Relaxed structures: K2PdS2

Films of K2PdS2 with (010) faces were cut to different thicknesses. Each has the bulk's composition, and bare surfaces. Indices refer to the conventional cell of the ordered crystal (Cmc21). The in-plane lattice was held at the bulk's, and all atoms relaxed.

The (010) surface of K2PdS2 (Cmc21), 5.7 Å film, relaxed in HSE06:
10
Lattice="11.9195 0 0 0 3.6206 0 0 0 17.6543" pbc="T T F"
K 10.576 0 6.392
S 0.986 1.81 7.439
S 8.247 1.81 7.439
K 4.616 1.81 7.88
Pd 1.637 0 8.827
Pd 7.596 0 8.827
K 10.576 1.81 9.774
S 2.287 1.81 10.215
S 6.946 1.81 10.215
K 4.616 0 11.262

The (010) surface of K2PdS2 (Cmc21), 5.7 Å film, relaxed in PBEsol:
10
Lattice="11.7387 0 0 0 3.612 0 0 0 17.6543" pbc="T T F"
K 10.415 0 6.461
S 1.005 1.806 7.44
S 8.087 1.806 7.44
K 4.548 1.806 7.867
Pd 1.612 0 8.827
Pd 7.481 0 8.827
K 10.417 1.806 9.787
S 2.217 1.806 10.214
S 6.875 1.806 10.214
K 4.546 0 11.193

The (010) surface of K2PdS2 (Cmc21), 5.7 Å film, relaxed in r2SCAN:
10
Lattice="11.8766 0 0 0 3.6254 0 0 0 17.6543" pbc="T T F"
K 10.538 0 6.397
S 1.002 1.813 7.417
S 8.198 1.813 7.417
K 4.6 1.813 7.875
Pd 1.631 0 8.827
Pd 7.569 0 8.827
K 10.538 1.813 9.779
S 2.26 1.813 10.237
S 6.94 1.813 10.237
K 4.6 0 11.257

The (010) surface of K2PdS2 (Cmc21), 11.5 Å film, relaxed in HSE06:
20
Lattice="11.9195 0 0 0 3.6206 0 0 0 23.3829" pbc="T T F"
S 0.452 1.81 6.55
K 10.03 0 6.782
Pd 1.626 0 7.505
K 5.621 1.81 7.915
S 2.765 1.81 8.53
S 8.604 1.81 8.998
K 11.865 1.81 9.739
Pd 7.452 0 10.023
K 3.386 0 10.936
S 6.283 1.81 11.029
S 0.323 0 12.354
K 9.345 1.81 12.447
Pd 1.492 1.81 13.36
K 5.905 0 13.644
S 2.644 0 14.385
S 8.725 0 14.853
K 11.581 0 15.468
Pd 7.585 1.81 15.878
K 4.07 1.81 16.601
S 6.412 0 16.833

The (010) surface of K2PdS2 (Cmc21), 11.5 Å film, relaxed in PBEsol:
20
Lattice="11.7387 0 0 0 3.612 0 0 0 23.3829" pbc="T T F"
S 0.454 1.806 6.626
K 9.875 0 6.877
Pd 1.596 0 7.587
K 5.546 1.806 7.938
S 2.72 1.806 8.592
S 8.495 1.806 9.05
K 11.683 1.806 9.797
Pd 7.335 0 10.036
K 3.326 0 10.956
S 6.172 1.806 11.017
S 0.302 0 12.366
K 9.195 1.806 12.427
Pd 1.466 1.806 13.347
K 5.814 0 13.586
S 2.626 0 14.333
S 8.589 0 14.791
K 11.415 0 15.445
Pd 7.466 1.806 15.796
K 4.006 1.806 16.506
S 6.324 0 16.757

The (010) surface of K2PdS2 (Cmc21), 11.5 Å film, relaxed in r2SCAN:
20
Lattice="11.8766 0 0 0 3.6254 0 0 0 23.3829" pbc="T T F"
S 0.46 1.813 6.553
K 9.992 0 6.797
Pd 1.619 0 7.54
K 5.606 1.813 7.924
S 2.757 1.813 8.582
S 8.593 1.813 9.006
K 11.817 1.813 9.749
Pd 7.42 0 10.028
K 3.372 0 10.98
S 6.24 1.813 11.037
S 0.302 0 12.346
K 9.31 1.813 12.403
Pd 1.481 1.813 13.355
K 5.878 0 13.634
S 2.654 0 14.377
S 8.695 0 14.801
K 11.545 0 15.459
Pd 7.557 1.813 15.843
K 4.053 1.813 16.586
S 6.399 0 16.83

The (010) surface of K2PdS2 (Cmc21), 17.2 Å film, relaxed in HSE06:
30
Lattice="11.9195 0 0 0 3.6206 0 0 0 29.1115" pbc="T T F"
S 0.485 1.81 6.47
K 10.066 0 6.713
Pd 1.665 0 7.419
K 5.685 1.81 7.892
S 2.81 1.81 8.435
S 8.647 1.81 8.946
K 11.881 1.81 9.656
Pd 7.531 0 10.008
K 3.426 0 10.827
S 6.387 1.81 11.043
S 0.174 0 12.269
K 9.384 1.81 12.54
Pd 1.453 1.81 13.122
K 5.871 0 13.605
S 2.722 0 13.994
S 8.682 0 15.118
K 11.83 0 15.507
Pd 7.412 1.81 15.99
K 3.425 1.81 16.572
S 6.134 0 16.842
S 0.428 1.81 18.068
K 9.385 0 18.285
Pd 1.572 0 19.103
K 5.921 1.81 19.455
S 2.687 1.81 20.165
S 8.77 1.81 20.676
K 11.645 1.81 21.219
Pd 7.624 0 21.693
K 4.106 0 22.398
S 6.445 1.81 22.642

The (010) surface of K2PdS2 (Cmc21), 17.2 Å film, relaxed in PBEsol:
30
Lattice="11.7387 0 0 0 3.612 0 0 0 29.1115" pbc="T T F"
S 0.478 1.806 6.585
K 9.906 0 6.866
Pd 1.632 0 7.534
K 5.615 1.806 7.963
S 2.766 1.806 8.525
S 8.542 1.806 9.068
K 11.711 1.806 9.756
Pd 7.406 0 10.08
K 3.362 0 10.883
S 6.258 1.806 11.079
S 0.176 0 12.318
K 9.235 1.806 12.554
Pd 1.435 1.806 13.159
K 5.789 0 13.603
S 2.69 0 14.02
S 8.559 0 15.091
K 11.658 0 15.508
Pd 7.304 1.806 15.952
K 3.366 1.806 16.558
S 6.045 0 16.794
S 0.389 1.806 18.033
K 9.231 0 18.228
Pd 1.537 0 19.032
K 5.842 1.806 19.356
S 2.673 1.806 20.044
S 8.635 1.806 20.586
K 11.484 1.806 21.149
Pd 7.501 0 21.577
K 4.036 0 22.246
S 6.347 1.806 22.526

The (010) surface of K2PdS2 (Cmc21), 17.2 Å film, relaxed in r2SCAN:
30
Lattice="11.8766 0 0 0 3.6254 0 0 0 29.1115" pbc="T T F"
S 0.478 1.813 6.484
K 10.017 0 6.762
Pd 1.651 0 7.453
K 5.679 1.813 7.922
S 2.805 1.813 8.477
S 8.642 1.813 9.003
K 11.85 1.813 9.679
Pd 7.49 0 10.045
K 3.406 0 10.872
S 6.323 1.813 11.069
S 0.18 0 12.268
K 9.346 1.813 12.505
Pd 1.457 1.813 13.14
K 5.852 0 13.624
S 2.727 0 14.034
S 8.666 0 15.077
K 11.79 0 15.487
Pd 7.396 1.813 15.971
K 3.408 1.813 16.607
S 6.119 0 16.844
S 0.385 1.813 18.043
K 9.344 0 18.24
Pd 1.552 0 19.066
K 5.912 1.813 19.433
S 2.704 1.813 20.109
S 8.743 1.813 20.634
K 11.618 1.813 21.19
Pd 7.59 0 21.658
K 4.078 0 22.349
S 6.416 1.813 22.628

The (010) surface of K2PdS2 (Cmc21), 22.9 Å film, relaxed in HSE06:
40
Lattice="11.9195 0 0 0 3.6206 0 0 0 34.8401" pbc="T T F"
S 0.506 1.81 6.434
K 10.087 0 6.685
Pd 1.689 0 7.379
K 5.714 1.81 7.863
S 2.837 1.81 8.392
S 8.671 1.81 8.923
K 11.909 1.81 9.617
Pd 7.555 0 9.984
K 3.455 0 10.785
S 6.412 1.81 11.019
S 0.199 0 12.22
K 9.409 1.81 12.505
Pd 1.479 1.81 13.071
K 5.899 0 13.584
S 2.748 0 13.942
S 8.702 0 15.094
K 11.825 0 15.438
Pd 7.451 1.81 15.982
K 3.432 1.81 16.511
S 6.188 0 16.851
S 0.228 1.81 17.989
K 9.392 0 18.329
Pd 1.491 0 18.858
K 5.865 1.81 19.402
S 2.742 1.81 19.746
S 8.708 1.81 20.899
K 11.859 1.81 21.256
Pd 7.439 0 21.769
K 3.449 0 22.335
S 6.159 1.81 22.62
S 0.452 0 23.821
K 9.415 1.81 24.055
Pd 1.596 1.81 24.856
K 5.949 0 25.223
S 2.711 0 25.918
S 8.797 0 26.448
K 11.674 0 26.977
Pd 7.649 1.81 27.462
K 4.128 1.81 28.155
S 6.466 0 28.406

The (010) surface of K2PdS2 (Cmc21), 22.9 Å film, relaxed in PBEsol:
40
Lattice="11.7387 0 0 0 3.612 0 0 0 34.8401" pbc="T T F"
S 0.497 1.806 6.577
K 9.925 0 6.867
Pd 1.654 0 7.521
K 5.646 1.806 7.967
S 2.792 1.806 8.508
S 8.566 1.806 9.075
K -0.001 1.806 9.745
Pd 7.432 0 10.09
K 3.393 0 10.869
S 6.285 1.806 11.09
S 0.195 0 12.3
K 9.259 1.806 12.564
Pd 1.458 1.806 13.136
K 5.819 0 13.624
S 2.715 0 13.992
S 8.579 0 15.122
K 11.66 0 15.478
Pd 7.337 1.806 15.993
K 3.369 1.806 16.523
S 6.087 0 16.846
S 0.218 1.806 17.994
K 9.238 0 18.318
Pd 1.468 0 18.847
K 5.791 1.806 19.362
S 2.709 1.806 19.718
S 8.584 1.806 20.848
K 11.688 1.806 21.216
Pd 7.328 0 21.704
K 3.39 0 22.276
S 6.064 1.806 22.541
S 0.416 0 23.75
K 9.262 1.806 23.971
Pd 1.562 1.806 24.751
K 5.868 0 25.095
S 2.697 0 25.765
S 8.661 0 26.332
K 11.515 0 26.873
Pd 7.524 1.806 27.319
K 4.056 1.806 27.973
S 6.366 0 28.264

The (010) surface of K2PdS2 (Cmc21), 22.9 Å film, relaxed in r2SCAN:
40
Lattice="11.8766 0 0 0 3.6254 0 0 0 34.8401" pbc="T T F"
S 0.499 1.813 6.45
K 10.039 0 6.735
Pd 1.676 0 7.416
K 5.709 1.813 7.898
S 2.832 1.813 8.438
S 8.666 1.813 8.981
K -0.001 1.813 9.642
Pd 7.516 0 10.027
K 3.436 0 10.834
S 6.35 1.813 11.053
S 0.197 0 12.224
K 9.37 1.813 12.486
Pd 1.478 1.813 13.091
K 5.88 0 13.615
S 2.751 0 13.981
S 8.685 0 15.077
K 11.793 0 15.433
Pd 7.428 1.813 15.981
K 3.41 1.813 16.544
S 6.16 0 16.864
S 0.222 1.813 17.976
K 9.348 0 18.296
Pd 1.489 0 18.859
K 5.855 1.813 19.407
S 2.746 1.813 19.763
S 8.689 1.813 20.86
K 11.819 1.813 21.225
Pd 7.417 0 21.749
K 3.431 0 22.354
S 6.136 1.813 22.616
S 0.412 0 23.787
K 9.374 1.813 24.006
Pd 1.578 1.813 24.813
K 5.937 0 25.199
S 2.727 0 25.859
S 8.77 0 26.402
K 11.647 0 26.942
Pd 7.614 1.813 27.424
K 4.1 1.813 28.105
S 6.437 0 28.391
